Relaxed structures from a DFT study of Cu on Mo's site in MoS2 (P63/mmc)

They can include metastable forms and reference structures, such as a clean host or a free molecule. Learned potentials proposed many of the starting structures, and made any amorphous part.

A periodic cell (CuMo17S36, charge -3, atomic moments summing to 1.6 μB), relaxed in r2SCAN+rVV10:
54
Lattice="9.5196 0 0 4.7598 8.2442 0 0 0 12.4361" pbc="T T T"
S 4.759 0.898 1.512
S 7.954 6.419 1.536
S 11.088 6.408 1.536
S 1.632 0.888 1.574
S 7.892 0.913 1.58
S 3.159 3.654 1.567
S 6.354 3.666 1.562
S 9.501 3.706 1.559
S 4.763 6.417 1.57
Cu 9.518 1.329 3.123
Mo 3.239 1.809 3.111
Mo 6.26 1.826 3.108
Mo 4.755 4.578 3.107
Mo 7.933 4.628 3.099
Mo 11.095 4.607 3.103
Mo 6.408 7.279 3.112
Mo 9.515 7.327 3.107
Mo 12.639 7.272 3.112
S 3.156 3.657 4.647
S 6.36 3.668 4.643
S 9.5 3.679 4.628
S 1.645 0.879 4.656
S 4.762 0.894 4.706
S 7.885 0.903 4.651
S 4.763 6.412 4.652
S 7.958 6.408 4.677
S 11.085 6.4 4.678
S 3.172 1.827 7.768
S 6.346 1.823 7.768
S 9.519 1.83 7.77
S 4.758 4.577 7.769
S 7.935 4.574 7.766
S 11.101 4.573 7.765
S 6.344 7.321 7.769
S 9.519 7.325 7.769
S 12.689 7.326 7.766
Mo 1.591 0.912 9.326
Mo 4.761 0.916 9.329
Mo 7.936 0.913 9.328
Mo 3.173 3.662 9.328
Mo 6.35 3.661 9.327
Mo 9.521 3.667 9.33
Mo 4.76 6.412 9.329
Mo 7.934 6.408 9.328
Mo 11.11 6.407 9.328
S 3.169 1.824 10.89
S 6.348 1.824 10.891
S 9.52 1.827 10.886
S 4.76 4.574 10.887
S 7.931 4.573 10.889
S 11.102 4.573 10.891
S 6.345 7.324 10.887
S 9.52 7.321 10.888
S 12.69 7.325 10.889

A periodic cell (CuMo17S36, charge -1, atomic moments summing to 1.6 μB), relaxed in r2SCAN+rVV10:
54
Lattice="9.5196 0 0 4.7598 8.2442 0 0 0 12.4361" pbc="T T T"
S 1.712 0.813 1.46
S 3.181 3.67 1.532
S 9.498 3.827 1.462
S 7.957 6.426 1.502
S 4.827 0.911 1.568
S 6.352 3.623 1.59
S 4.726 6.432 1.588
S 11.127 6.471 1.561
S 8.046 0.972 1.774
Cu 9.894 2.047 2.881
Mo 3.19 1.801 3.057
Mo 4.751 4.572 3.117
Mo 11.086 4.616 3.059
Mo 7.892 4.657 3.091
Mo 6.391 7.246 3.088
Mo 9.504 7.318 3.113
Mo 6.311 1.815 3.199
Mo 12.655 7.293 3.194
S 1.531 0.891 4.536
S 9.478 3.643 4.539
S 3.131 3.639 4.617
S 4.69 0.899 4.68
S 6.353 3.677 4.682
S 4.772 6.407 4.679
S 7.941 6.418 4.694
S 11.054 6.363 4.684
S 7.766 0.809 4.817
S 6.34 1.826 7.745
S 9.513 7.325 7.749
S 12.685 7.325 7.745
S 3.163 1.827 7.75
S 9.513 1.827 7.752
S 4.75 4.574 7.752
S 7.928 4.573 7.751
S 11.097 4.573 7.75
S 6.339 7.326 7.752
Mo 1.584 0.915 9.309
Mo 4.758 0.917 9.303
Mo 7.93 0.914 9.302
Mo 3.169 3.662 9.306
Mo 6.343 3.661 9.304
Mo 9.517 3.663 9.308
Mo 4.755 6.412 9.304
Mo 7.93 6.411 9.304
Mo 11.105 6.411 9.303
S 3.168 1.826 10.862
S 6.341 1.825 10.859
S 9.51 1.826 10.862
S 4.753 4.575 10.859
S 7.923 4.574 10.858
S 11.1 4.577 10.861
S 6.338 7.321 10.859
S 9.515 7.324 10.858
S 12.685 7.325 10.859

A periodic cell (CuMo17S36, charge -1, atomic moments summing to 3.4 μB), relaxed in r2SCAN+rVV10:
54
Lattice="9.5196 0 0 4.7598 8.2442 0 0 0 12.4361" pbc="T T T"
S 1.642 0.871 1.533
S 4.778 0.909 1.536
S 7.953 6.415 1.539
S 11.106 6.432 1.539
S 7.936 0.917 1.569
S 3.155 3.658 1.56
S 6.358 3.67 1.563
S 9.517 3.718 1.554
S 4.764 6.416 1.556
Mo 3.202 1.804 3.097
Mo 6.316 1.827 3.108
Cu 9.406 1.789 3.128
Mo 4.752 4.574 3.104
Mo 7.933 4.619 3.114
Mo 11.095 4.62 3.103
Mo 6.38 7.306 3.092
Mo 9.526 7.333 3.103
Mo 12.672 7.303 3.107
S 1.617 0.892 4.642
S 3.154 3.653 4.643
S 4.771 6.418 4.646
S 4.768 0.909 4.67
S 7.919 0.906 4.66
S 6.351 3.671 4.654
S 9.508 3.736 4.672
S 7.942 6.431 4.667
S 11.104 6.43 4.671
S 3.174 1.832 7.769
S 6.348 1.832 7.769
S 9.522 1.833 7.77
S 4.761 4.581 7.77
S 7.935 4.581 7.768
S 11.107 4.58 7.768
S 6.348 7.33 7.769
S 9.52 7.33 7.771
S 12.696 7.33 7.769
Mo 1.593 0.92 9.325
Mo 4.765 0.921 9.325
Mo 7.94 0.921 9.324
Mo 3.178 3.668 9.324
Mo 6.353 3.669 9.323
Mo 9.525 3.67 9.324
Mo 4.766 6.417 9.325
Mo 7.938 6.416 9.324
Mo 11.113 6.416 9.323
S 3.173 1.831 10.882
S 6.35 1.832 10.88
S 9.522 1.833 10.878
S 4.761 4.58 10.878
S 7.935 4.579 10.879
S 11.107 4.58 10.88
S 6.349 7.33 10.881
S 9.521 7.327 10.878
S 12.694 7.33 10.879

A periodic cell (CuMo17S36, charge +1), relaxed in r2SCAN+rVV10:
54
Lattice="9.5196 0 0 4.7598 8.2442 0 0 0 12.4361" pbc="T T T"
S 1.681 0.815 1.54
S 4.785 0.919 1.55
S 6.302 3.698 1.545
S 7.97 6.406 1.508
S 8.009 1.001 1.613
S 3.118 3.649 1.573
S 9.459 3.714 1.575
S 4.75 6.43 1.558
S 11.102 6.421 1.553
Cu 9.634 1.429 3.087
Mo 3.197 1.806 3.113
Mo 6.318 1.905 3.107
Mo 4.717 4.593 3.109
Mo 7.865 4.624 3.117
Mo 11.019 4.596 3.117
Mo 6.44 7.256 3.097
Mo 9.526 7.327 3.107
Mo 12.666 7.329 3.106
S 8.025 1.005 4.585
S 1.674 0.822 4.664
S 4.788 0.918 4.663
S 3.12 3.65 4.652
S 6.301 3.695 4.679
S 9.456 3.746 4.676
S 4.753 6.437 4.651
S 7.962 6.42 4.708
S 11.104 6.432 4.663
S 3.172 1.837 7.769
S 6.345 1.838 7.768
S 9.519 1.839 7.768
S 4.753 4.588 7.769
S 7.93 4.588 7.768
S 11.103 4.588 7.765
S 6.344 7.333 7.771
S 9.52 7.336 7.77
S 12.691 7.337 7.765
Mo 1.588 0.927 9.322
Mo 4.763 0.927 9.323
Mo 7.937 0.928 9.321
Mo 3.171 3.675 9.32
Mo 6.347 3.676 9.32
Mo 9.521 3.676 9.319
Mo 4.759 6.425 9.322
Mo 7.935 6.423 9.322
Mo 11.109 6.423 9.321
S 3.17 1.839 10.876
S 6.347 1.84 10.875
S 9.518 1.841 10.873
S 4.753 4.588 10.873
S 7.93 4.587 10.872
S 11.101 4.588 10.875
S 6.343 7.334 10.873
S 9.521 7.334 10.873
S 12.687 7.338 10.876

A periodic cell (CuMo17S36, charge +1, atomic moments summing to 1.6 μB), relaxed in r2SCAN+rVV10:
54
Lattice="9.5196 0 0 4.7598 8.2442 0 0 0 12.4361" pbc="T T T"
S 1.73 0.794 1.441
S 4.77 0.909 1.547
S 7.859 0.885 1.471
S 4.753 6.407 1.533
S 7.979 6.354 1.549
S 3.116 3.66 1.593
S 6.34 3.69 1.579
S 11.079 6.371 1.567
S 9.494 3.588 1.691
Cu 9.604 1.503 2.861
Mo 3.184 1.802 3.102
Mo 6.319 1.857 3.094
Mo 4.731 4.59 3.114
Mo 6.403 7.303 3.058
Mo 9.527 7.328 3.118
Mo 12.663 7.34 3.071
Mo 7.911 4.612 3.195
Mo 11.048 4.6 3.191
S 1.608 0.893 4.602
S 8.022 1.004 4.55
S 4.757 6.457 4.627
S 4.776 0.923 4.653
S 3.15 3.649 4.68
S 6.308 3.668 4.69
S 7.92 6.47 4.697
S 11.131 6.477 4.676
S 9.485 3.847 4.802
S 3.172 1.833 7.752
S 6.346 1.834 7.752
S 9.52 1.836 7.756
S 4.757 4.587 7.752
S 7.931 4.585 7.753
S 11.103 4.586 7.75
S 6.345 7.335 7.754
S 9.518 7.334 7.753
S 12.692 7.337 7.75
Mo 1.59 0.924 9.309
Mo 4.762 0.924 9.306
Mo 7.936 0.926 9.307
Mo 3.174 3.673 9.301
Mo 6.348 3.673 9.303
Mo 9.522 3.674 9.303
Mo 4.761 6.423 9.305
Mo 7.935 6.421 9.305
Mo 11.109 6.421 9.303
S 3.173 1.84 10.858
S 6.344 1.84 10.858
S 9.519 1.839 10.86
S 4.755 4.585 10.856
S 7.931 4.584 10.857
S 11.104 4.586 10.857
S 6.345 7.331 10.858
S 9.519 7.331 10.858
S 12.688 7.333 10.857

A periodic cell (CuMo17S36, charge -2, atomic moments summing to 0.8 μB), relaxed in r2SCAN+rVV10:
54
Lattice="9.5196 0 0 4.7598 8.2442 0 0 0 12.4361" pbc="T T T"
S 1.702 0.847 1.472
S 4.756 0.913 1.534
S 7.823 0.857 1.482
S 3.159 3.689 1.586
S 6.379 3.689 1.593
S 4.764 6.423 1.553
S 7.982 6.372 1.56
S 11.069 6.37 1.558
S 9.511 3.572 1.732
Cu 9.497 1.392 2.926
Mo 3.219 1.849 3.097
Mo 6.279 1.843 3.106
Mo 4.763 4.6 3.122
Mo 6.414 7.309 3.074
Mo 9.521 7.329 3.123
Mo 12.634 7.301 3.083
Mo 7.946 4.623 3.188
Mo 11.105 4.609 3.178
S 1.552 0.957 4.56
S 7.941 0.954 4.583
S 4.768 6.465 4.633
S 4.749 0.921 4.682
S 3.185 3.669 4.679
S 6.344 3.67 4.684
S 11.111 6.45 4.697
S 7.931 6.471 4.696
S 9.511 3.805 4.794
S 3.172 1.84 7.771
S 6.348 1.839 7.769
S 9.52 1.841 7.771
S 4.76 4.592 7.769
S 7.934 4.589 7.766
S 11.107 4.588 7.766
S 6.345 7.34 7.771
S 9.521 7.338 7.77
S 12.694 7.34 7.769
Mo 1.59 0.928 9.33
Mo 4.763 0.929 9.328
Mo 7.936 0.927 9.329
Mo 3.175 3.676 9.327
Mo 6.351 3.676 9.326
Mo 9.523 3.677 9.324
Mo 4.763 6.425 9.327
Mo 7.936 6.422 9.325
Mo 11.111 6.421 9.326
S 3.174 1.842 10.885
S 6.348 1.841 10.884
S 9.52 1.842 10.886
S 4.761 4.588 10.883
S 7.936 4.586 10.884
S 11.105 4.587 10.885
S 6.349 7.335 10.883
S 9.522 7.334 10.882
S 12.692 7.336 10.884

A periodic cell (CuMo17S36, charge -2, atomic moments summing to 2.5 μB), relaxed in r2SCAN+rVV10:
54
Lattice="9.5196 0 0 4.7598 8.2442 0 0 0 12.4361" pbc="T T T"
S 1.735 0.824 1.461
S 4.781 0.902 1.522
S 7.84 0.888 1.492
S 3.12 3.672 1.599
S 6.352 3.696 1.592
S 4.759 6.408 1.554
S 7.975 6.366 1.565
S 11.073 6.394 1.556
S 9.515 3.578 1.734
Cu 9.562 1.402 2.907
Mo 3.235 1.803 3.099
Mo 6.277 1.858 3.107
Mo 4.739 4.589 3.123
Mo 6.403 7.295 3.075
Mo 9.524 7.338 3.124
Mo 12.65 7.316 3.08
Mo 7.905 4.614 3.191
Mo 11.068 4.639 3.181
S 7.991 0.997 4.548
S 1.598 0.925 4.589
S 4.759 6.451 4.632
S 4.769 0.911 4.697
S 3.15 3.645 4.668
S 6.315 3.676 4.691
S 7.926 6.465 4.694
S 11.119 6.484 4.697
S 9.505 3.818 4.787
S 3.172 1.838 7.771
S 6.348 1.838 7.77
S 9.519 1.841 7.773
S 4.758 4.591 7.77
S 7.933 4.588 7.766
S 11.103 4.588 7.765
S 6.343 7.338 7.772
S 9.52 7.337 7.77
S 12.693 7.34 7.77
Mo 1.591 0.927 9.33
Mo 4.764 0.929 9.328
Mo 7.937 0.928 9.33
Mo 3.175 3.676 9.326
Mo 6.35 3.676 9.326
Mo 9.523 3.678 9.325
Mo 4.762 6.426 9.329
Mo 7.935 6.422 9.326
Mo 11.111 6.422 9.326
S 3.173 1.84 10.886
S 6.346 1.841 10.885
S 9.52 1.842 10.885
S 4.758 4.587 10.883
S 7.934 4.586 10.883
S 11.104 4.587 10.884
S 6.347 7.335 10.885
S 9.52 7.334 10.883
S 12.689 7.337 10.886

A periodic cell (CuMo17S36, atomic moments summing to 0.8 μB), relaxed in r2SCAN+rVV10:
54
Lattice="9.5196 0 0 4.7598 8.2442 0 0 0 12.4361" pbc="T T T"
S 1.735 0.825 1.442
S 4.792 0.915 1.544
S 7.878 0.883 1.493
S 4.757 6.431 1.55
S 3.139 3.675 1.578
S 6.348 3.681 1.591
S 7.981 6.348 1.563
S 11.078 6.366 1.58
S 9.497 3.554 1.713
Cu 9.561 1.427 2.913
Mo 3.199 1.823 3.073
Mo 6.305 1.857 3.122
Mo 4.744 4.606 3.118
Mo 6.428 7.334 3.07
Mo 9.522 7.329 3.125
Mo 12.638 7.36 3.081
Mo 7.919 4.594 3.202
Mo 11.069 4.588 3.192
S 1.576 0.916 4.585
S 7.951 0.981 4.599
S 4.759 6.475 4.626
S 4.742 0.929 4.668
S 3.164 3.655 4.677
S 6.307 3.677 4.705
S 7.926 6.46 4.697
S 11.123 6.458 4.681
S 9.503 3.816 4.805
S 3.171 1.837 7.769
S 6.35 1.839 7.768
S 9.522 1.839 7.774
S 4.758 4.591 7.77
S 7.931 4.59 7.774
S 11.108 4.59 7.772
S 6.345 7.339 7.771
S 9.521 7.335 7.77
S 12.692 7.34 7.769
Mo 1.589 0.926 9.33
Mo 4.763 0.927 9.324
Mo 7.936 0.928 9.328
Mo 3.174 3.674 9.325
Mo 6.347 3.675 9.325
Mo 9.522 3.675 9.325
Mo 4.76 6.424 9.325
Mo 7.935 6.421 9.326
Mo 11.109 6.422 9.327
S 3.177 1.842 10.88
S 6.345 1.843 10.879
S 9.521 1.842 10.885
S 4.758 4.588 10.881
S 7.934 4.585 10.883
S 11.104 4.587 10.884
S 6.347 7.331 10.879
S 9.52 7.336 10.881
S 12.691 7.335 10.882

A periodic cell (CuMo17S36, atomic moments summing to 2.5 μB), relaxed in r2SCAN+rVV10:
54
Lattice="9.5196 0 0 4.7598 8.2442 0 0 0 12.4361" pbc="T T T"
S 1.712 0.824 1.469
S 4.76 0.905 1.549
S 7.833 0.863 1.484
S 4.758 6.395 1.541
S 3.142 3.674 1.594
S 6.381 3.684 1.598
S 7.975 6.369 1.558
S 11.078 6.378 1.569
S 9.506 3.622 1.705
Cu 9.528 1.496 2.889
Mo 3.193 1.819 3.102
Mo 6.311 1.834 3.103
Mo 4.756 4.583 3.124
Mo 6.385 7.298 3.07
Mo 9.52 7.332 3.124
Mo 12.666 7.306 3.083
Mo 7.938 4.636 3.209
Mo 11.084 4.609 3.184
S 1.57 0.922 4.577
S 7.963 0.953 4.586
S 4.764 6.443 4.641
S 4.763 0.918 4.666
S 3.17 3.655 4.684
S 6.34 3.656 4.693
S 7.92 6.489 4.702
S 11.121 6.465 4.687
S 9.492 3.875 4.81
S 3.172 1.836 7.773
S 6.347 1.836 7.773
S 9.52 1.837 7.775
S 4.76 4.587 7.774
S 7.931 4.587 7.771
S 11.106 4.586 7.769
S 6.345 7.338 7.774
S 9.52 7.336 7.773
S 12.694 7.337 7.772
Mo 1.591 0.927 9.33
Mo 4.764 0.926 9.327
Mo 7.938 0.927 9.328
Mo 3.177 3.675 9.325
Mo 6.351 3.674 9.325
Mo 9.524 3.676 9.323
Mo 4.764 6.424 9.326
Mo 7.937 6.422 9.324
Mo 11.111 6.422 9.324
S 3.174 1.84 10.88
S 6.345 1.839 10.88
S 9.519 1.841 10.88
S 4.759 4.585 10.878
S 7.934 4.585 10.877
S 11.104 4.586 10.878
S 6.347 7.332 10.88
S 9.52 7.332 10.878
S 12.691 7.333 10.88

A periodic cell (CuMo17S36, charge -5), relaxed in r2SCAN+rVV10:
54
Lattice="9.5196 0 0 4.7598 8.2442 0 0 0 12.4361" pbc="T T T"
S 9.473 3.816 1.446
S 1.674 0.811 1.471
S 4.796 0.894 1.542
S 7.928 6.421 1.534
S 11.105 6.466 1.546
S 6.325 3.627 1.591
S 3.15 3.652 1.553
S 4.714 6.425 1.613
S 8.053 0.986 1.813
Cu 9.953 2.091 2.907
Mo 3.199 1.779 3.081
Mo 4.726 4.564 3.12
Mo 7.898 4.638 3.087
Mo 11.067 4.631 3.075
Mo 6.377 7.261 3.114
Mo 9.493 7.313 3.12
Mo 6.259 1.799 3.18
Mo 12.611 7.272 3.197
S 1.538 0.874 4.594
S 3.112 3.634 4.628
S 9.46 3.625 4.574
S 4.697 0.885 4.713
S 6.339 3.671 4.661
S 4.753 6.396 4.681
S 7.925 6.397 4.685
S 11.036 6.366 4.715
S 7.778 0.822 4.82
S 3.163 1.818 7.758
S 6.344 1.828 7.759
S 9.514 1.837 7.779
S 4.746 4.57 7.765
S 7.926 4.568 7.764
S 11.098 4.578 7.773
S 6.336 7.319 7.772
S 9.505 7.329 7.764
S 12.691 7.337 7.76
Mo 1.595 0.913 9.335
Mo 4.753 0.922 9.329
Mo 7.928 0.919 9.328
Mo 3.171 3.643 9.333
Mo 6.333 3.659 9.332
Mo 9.511 3.682 9.34
Mo 4.749 6.397 9.334
Mo 7.923 6.394 9.333
Mo 11.104 6.425 9.328
S 3.168 1.816 10.906
S 6.345 1.825 10.905
S 9.511 1.833 10.892
S 4.747 4.57 10.903
S 7.918 4.571 10.903
S 11.105 4.585 10.896
S 6.338 7.319 10.896
S 9.508 7.325 10.895
S 12.686 7.335 10.894

A periodic cell (CuMo17S36, charge +1, atomic moments summing to 1.6 μB), relaxed in r2SCAN+rVV10:
54
Lattice="9.5196 0 0 4.7598 8.2442 0 0 0 12.4361" pbc="T T T"
S 1.624 0.882 1.534
S 4.77 0.919 1.548
S 3.126 3.643 1.529
S 6.306 3.656 1.535
S 9.467 3.778 1.47
S 7.909 6.442 1.509
S 11.097 6.44 1.532
S 7.982 0.969 1.609
S 4.743 6.428 1.556
Mo 3.158 1.799 3.079
Mo 6.307 1.846 3.125
Mo 4.71 4.58 3.089
Mo 7.896 4.608 3.059
Mo 11.025 4.596 3.053
Mo 6.382 7.303 3.121
Mo 9.504 7.326 3.086
Mo 12.648 7.337 3.094
Cu 9.541 1.459 3.191
S 4.733 0.909 4.648
S 3.102 3.648 4.616
S 6.314 3.681 4.647
S 9.482 3.673 4.597
S 11.081 6.405 4.632
S 1.626 0.825 4.686
S 7.86 0.903 4.718
S 4.726 6.408 4.652
S 7.943 6.385 4.66
S 3.173 1.833 7.761
S 6.343 1.833 7.761
S 9.519 1.836 7.759
S 4.754 4.582 7.76
S 7.932 4.582 7.758
S 11.103 4.583 7.757
S 6.344 7.327 7.76
S 9.517 7.331 7.76
S 12.691 7.331 7.759
Mo 1.587 0.922 9.312
Mo 4.762 0.921 9.315
Mo 7.936 0.923 9.311
Mo 3.172 3.67 9.312
Mo 6.348 3.67 9.311
Mo 9.52 3.672 9.311
Mo 4.759 6.42 9.314
Mo 7.933 6.417 9.312
Mo 11.108 6.418 9.312
S 3.169 1.833 10.867
S 6.348 1.834 10.866
S 9.517 1.836 10.864
S 4.755 4.583 10.864
S 7.928 4.584 10.863
S 11.103 4.585 10.864
S 6.342 7.332 10.864
S 9.518 7.329 10.864
S 12.687 7.335 10.867

A periodic cell (CuMo17S36, atomic moments summing to 2.5 μB), relaxed in r2SCAN+rVV10:
54
Lattice="9.5196 0 0 4.7598 8.2442 0 0 0 12.4361" pbc="T T T"
S 1.643 0.792 1.54
S 7.883 0.832 1.548
S 4.755 0.864 1.574
S 3.137 3.608 1.595
S 6.359 3.615 1.597
S 9.495 3.658 1.621
S 4.75 6.341 1.571
S 7.947 6.353 1.557
S 11.087 6.359 1.572
Cu 9.517 1.532 3.05
Mo 3.17 1.759 3.126
Mo 6.318 1.776 3.127
Mo 4.744 4.518 3.135
Mo 6.372 7.235 3.108
Mo 12.665 7.247 3.118
Mo 9.512 7.279 3.13
Mo 7.933 4.576 3.167
Mo 11.067 4.559 3.155
S 7.933 0.867 4.65
S 1.612 0.823 4.66
S 4.754 0.862 4.678
S 3.142 3.595 4.682
S 6.34 3.611 4.691
S 9.492 3.754 4.742
S 4.754 6.366 4.672
S 7.929 6.396 4.705
S 11.101 6.389 4.693
S 3.17 1.831 7.79
S 6.344 1.829 7.789
S 9.517 1.831 7.791
S 4.757 4.58 7.791
S 7.93 4.58 7.788
S 11.102 4.58 7.788
S 6.343 7.328 7.792
S 9.517 7.329 7.791
S 12.691 7.329 7.789
Mo 1.588 0.92 9.345
Mo 4.762 0.92 9.344
Mo 7.936 0.92 9.344
Mo 3.174 3.668 9.343
Mo 6.349 3.667 9.342
Mo 9.521 3.67 9.342
Mo 4.762 6.417 9.344
Mo 7.934 6.415 9.343
Mo 11.109 6.416 9.342
S 3.171 1.832 10.897
S 6.344 1.831 10.897
S 9.517 1.834 10.896
S 4.757 4.578 10.894
S 7.931 4.579 10.895
S 11.102 4.58 10.896
S 6.344 7.327 10.897
S 9.518 7.327 10.896
S 12.689 7.328 10.897

A periodic cell (CuMo17S36, atomic moments summing to 2.5 μB), relaxed in r2SCAN+rVV10:
54
Lattice="9.5196 0 0 4.7598 8.2442 0 0 0 12.4361" pbc="T T T"
S 7.868 0.905 1.533
S 9.48 3.782 1.549
S 7.917 6.457 1.546
S 1.585 0.903 1.589
S 4.726 0.941 1.569
S 3.132 3.679 1.578
S 6.332 3.688 1.566
S 4.743 6.44 1.57
S 11.074 6.447 1.556
Cu 9.363 1.736 3.07
Mo 3.153 1.839 3.13
Mo 6.304 1.849 3.114
Mo 4.732 4.598 3.118
Mo 11.064 4.636 3.124
Mo 7.915 4.651 3.107
Mo 6.361 7.321 3.13
Mo 12.647 7.328 3.111
Mo 9.495 7.355 3.119
S 1.637 0.871 4.703
S 4.742 0.938 4.67
S 7.903 0.922 4.656
S 3.13 3.686 4.665
S 6.339 3.685 4.66
S 9.486 3.767 4.665
S 4.739 6.438 4.669
S 7.93 6.439 4.691
S 11.077 6.453 4.679
S 3.171 1.829 7.777
S 6.344 1.828 7.778
S 9.518 1.83 7.778
S 4.757 4.577 7.779
S 7.931 4.577 7.777
S 11.103 4.578 7.776
S 6.343 7.325 7.779
S 9.517 7.327 7.779
S 12.691 7.326 7.778
Mo 1.589 0.917 9.331
Mo 4.761 0.918 9.332
Mo 7.936 0.918 9.332
Mo 3.174 3.665 9.331
Mo 6.349 3.665 9.331
Mo 9.522 3.667 9.33
Mo 4.762 6.414 9.332
Mo 7.934 6.413 9.331
Mo 11.108 6.414 9.33
S 3.17 1.829 10.886
S 6.344 1.829 10.885
S 9.518 1.83 10.884
S 4.757 4.576 10.883
S 7.931 4.577 10.884
S 11.103 4.578 10.884
S 6.344 7.326 10.885
S 9.518 7.325 10.884
S 12.689 7.326 10.885

A periodic cell (CuMo17S36, charge -1, atomic moments summing to 3.3 μB), relaxed in r2SCAN+rVV10:
54
Lattice="9.5196 0 0 4.7598 8.2442 0 0 0 12.4361" pbc="T T T"
S 1.651 0.836 1.483
S 4.736 0.915 1.522
S 7.832 0.893 1.48
S 4.735 6.403 1.541
S 11.057 6.413 1.548
S 3.105 3.677 1.58
S 6.347 3.695 1.581
S 7.935 6.393 1.553
S 9.48 3.664 1.652
Cu 9.491 1.598 2.892
Mo 3.175 1.815 3.092
Mo 6.275 1.837 3.087
Mo 4.721 4.582 3.109
Mo 6.345 7.305 3.078
Mo 12.642 7.32 3.074
Mo 9.493 7.35 3.111
Mo 7.909 4.644 3.171
Mo 11.06 4.638 3.156
S 1.543 0.939 4.589
S 7.958 0.981 4.563
S 4.729 6.434 4.634
S 4.741 0.927 4.668
S 3.128 3.659 4.66
S 6.317 3.666 4.664
S 7.898 6.485 4.684
S 11.096 6.483 4.675
S 9.482 3.853 4.771
S 3.18 1.827 7.761
S 6.356 1.827 7.762
S 9.528 1.829 7.764
S 4.767 4.578 7.762
S 7.941 4.576 7.759
S 11.112 4.577 7.759
S 6.352 7.327 7.763
S 9.527 7.326 7.763
S 12.702 7.328 7.762
Mo 1.599 0.917 9.319
Mo 4.772 0.917 9.317
Mo 7.946 0.917 9.319
Mo 3.184 3.665 9.316
Mo 6.359 3.664 9.316
Mo 9.531 3.666 9.315
Mo 4.772 6.413 9.318
Mo 7.944 6.411 9.315
Mo 11.119 6.412 9.315
S 3.181 1.829 10.872
S 6.354 1.829 10.872
S 9.528 1.831 10.872
S 4.767 4.575 10.871
S 7.941 4.575 10.871
S 11.113 4.576 10.871
S 6.355 7.323 10.872
S 9.527 7.323 10.87
S 12.699 7.324 10.872

A periodic cell (CuMo17S36, charge -1, atomic moments summing to 3.3 μB), relaxed in r2SCAN+rVV10:
54
Lattice="9.5196 0 0 4.7598 8.2442 0 0 0 12.4361" pbc="T T T"
S 4.75 0.965 1.53
S 3.145 3.708 1.544
S 6.33 3.72 1.548
S 9.477 3.855 1.464
S 7.911 6.512 1.529
S 11.095 6.515 1.535
S 1.587 0.967 1.585
S 7.934 1.013 1.596
S 4.738 6.476 1.561
Mo 3.192 1.864 3.108
Mo 6.285 1.879 3.111
Mo 4.729 4.631 3.096
Mo 7.918 4.682 3.056
Mo 11.061 4.677 3.063
Mo 6.356 7.363 3.121
Mo 9.5 7.394 3.096
Mo 12.651 7.364 3.12
Cu 9.513 1.509 3.207
S 3.117 3.723 4.628
S 6.347 3.732 4.629
S 9.49 3.718 4.577
S 1.647 0.919 4.707
S 7.857 0.948 4.703
S 4.746 0.959 4.678
S 4.742 6.458 4.659
S 7.935 6.458 4.659
S 11.069 6.462 4.657
S 3.172 1.826 7.784
S 6.343 1.825 7.781
S 9.518 1.828 7.781
S 4.758 4.574 7.786
S 7.933 4.573 7.781
S 11.102 4.573 7.782
S 6.345 7.321 7.784
S 9.517 7.322 7.784
S 12.692 7.321 7.78
Mo 1.588 0.914 9.337
Mo 4.763 0.914 9.338
Mo 7.936 0.914 9.335
Mo 3.174 3.662 9.339
Mo 6.349 3.661 9.338
Mo 9.522 3.663 9.34
Mo 4.761 6.41 9.339
Mo 7.935 6.408 9.338
Mo 11.11 6.409 9.337
S 3.17 1.824 10.894
S 6.345 1.825 10.893
S 9.517 1.825 10.893
S 4.759 4.574 10.894
S 7.932 4.572 10.896
S 11.103 4.575 10.896
S 6.344 7.323 10.893
S 9.519 7.321 10.892
S 12.69 7.323 10.893

A periodic cell (CuMo17S36, charge -1, atomic moments summing to 1.6 μB), relaxed in r2SCAN+rVV10:
54
Lattice="9.5196 0 0 4.7598 8.2442 0 0 0 12.4361" pbc="T T T"
S 1.698 0.821 1.448
S 4.747 0.931 1.54
S 7.832 0.896 1.478
S 4.724 6.428 1.537
S 7.953 6.381 1.542
S 3.099 3.685 1.58
S 6.321 3.705 1.575
S 11.05 6.4 1.552
S 9.467 3.613 1.699
Cu 9.556 1.461 2.904
Mo 3.166 1.828 3.085
Mo 6.28 1.88 3.096
Mo 4.713 4.606 3.11
Mo 6.38 7.3 3.063
Mo 9.495 7.342 3.11
Mo 12.628 7.334 3.073
Mo 7.889 4.632 3.174
Mo 11.033 4.628 3.168
S 1.579 0.906 4.592
S 7.966 1 4.551
S 4.729 6.47 4.625
S 4.736 0.94 4.65
S 3.125 3.665 4.662
S 6.29 3.689 4.681
S 7.904 6.475 4.687
S 11.089 6.481 4.676
S 9.468 3.839 4.777
S 3.179 1.831 7.761
S 6.355 1.83 7.759
S 9.528 1.831 7.762
S 4.765 4.581 7.76
S 7.939 4.58 7.76
S 11.113 4.58 7.759
S 6.352 7.329 7.763
S 9.528 7.329 7.761
S 12.7 7.331 7.76
Mo 1.597 0.918 9.319
Mo 4.77 0.919 9.316
Mo 7.944 0.919 9.318
Mo 3.182 3.667 9.316
Mo 6.356 3.667 9.315
Mo 9.529 3.667 9.314
Mo 4.769 6.415 9.316
Mo 7.943 6.413 9.316
Mo 11.117 6.414 9.315
S 3.182 1.833 10.872
S 6.353 1.833 10.87
S 9.527 1.833 10.873
S 4.765 4.579 10.871
S 7.941 4.577 10.871
S 11.111 4.578 10.872
S 6.354 7.324 10.871
S 9.528 7.327 10.87
S 12.698 7.327 10.871
